Relaxed structures: Mg2Cd2SeTe3

In Mg2Cd2SeTe3, every Mg atom was replaced by Be or Zn. Each began in the structure of Mg2Cd2SeTe3, and the atoms and the lattice relaxed within its symmetry.

Mg2Cd2SeTe3 (R3m), relaxed in SCAN (VASP):
{"group": "R3m", "cell": {"a": 4.518, "c": 44.033}, "sites": [["Cd", "3a", 0, 0, 0.2481], ["Cd", "3a", 0, 0, 0.7539], ["Mg", "3a", 0, 0, 0.0016], ["Mg", "3a", 0, 0, 0.4962], ["Se", "3a", 0, 0, 0.4381], ["Te", "3a", 0, 0, 0.1842], ["Te", "3a", 0, 0, 0.6896], ["Te", "3a", 0, 0, 0.9383]]}

Be2Cd2SeTe3 (R3m), relaxed in SCAN (VASP):
{"group": "R3m", "cell": {"a": 4.21, "c": 41.952}, "sites": [["Be", "3a", 0, 0, 0.0015], ["Be", "3a", 0, 0, 0.4958], ["Cd", "3a", 0, 0, 0.2467], ["Cd", "3a", 0, 0, 0.7523], ["Se", "3a", 0, 0, 0.4434], ["Te", "3a", 0, 0, 0.1806], ["Te", "3a", 0, 0, 0.6858], ["Te", "3a", 0, 0, 0.9439]]}

Zn2Cd2SeTe3 (R3m), relaxed in PBE (VASP):
{"group": "R3m", "cell": {"a": 4.448, "c": 43.682}, "sites": [["Cd", "3a", 0, 0, 0.2468], ["Cd", "3a", 0, 0, 0.7521], ["Se", "3a", 0, 0, 0.5603], ["Te", "3a", 0, 0, 0.0595], ["Te", "3a", 0, 0, 0.3123], ["Te", "3a", 0, 0, 0.8172], ["Zn", "3a", 0, 0, 0.5034], ["Zn", "3a", 0, 0, 0.9984]]}

Zn2Cd2SeTe3 (R3m), relaxed in SCAN (VASP):
{"group": "R3m", "cell": {"a": 4.382, "c": 43.059}, "sites": [["Cd", "3a", 0, 0, 0.2468], ["Cd", "3a", 0, 0, 0.7525], ["Se", "3a", 0, 0, 0.5599], ["Te", "3a", 0, 0, 0.0595], ["Te", "3a", 0, 0, 0.3124], ["Te", "3a", 0, 0, 0.8174], ["Zn", "3a", 0, 0, 0.503], ["Zn", "3a", 0, 0, 0.9985]]}

Zn2Cd2SeTe3 (R3m), relaxed in rev-vdW-DF2 (CP2K):
{"group": "R3m", "cell": {"a": 4.449, "c": 43.584}, "sites": [["Cd", "3a", 0, 0, 0.2466], ["Cd", "3a", 0, 0, 0.7523], ["Se", "3a", 0, 0, 0.5605], ["Te", "3a", 0, 0, 0.0594], ["Te", "3a", 0, 0, 0.3122], ["Te", "3a", 0, 0, 0.8176], ["Zn", "3a", 0, 0, 0.5034], ["Zn", "3a", 0, 0, 0.9978]]}
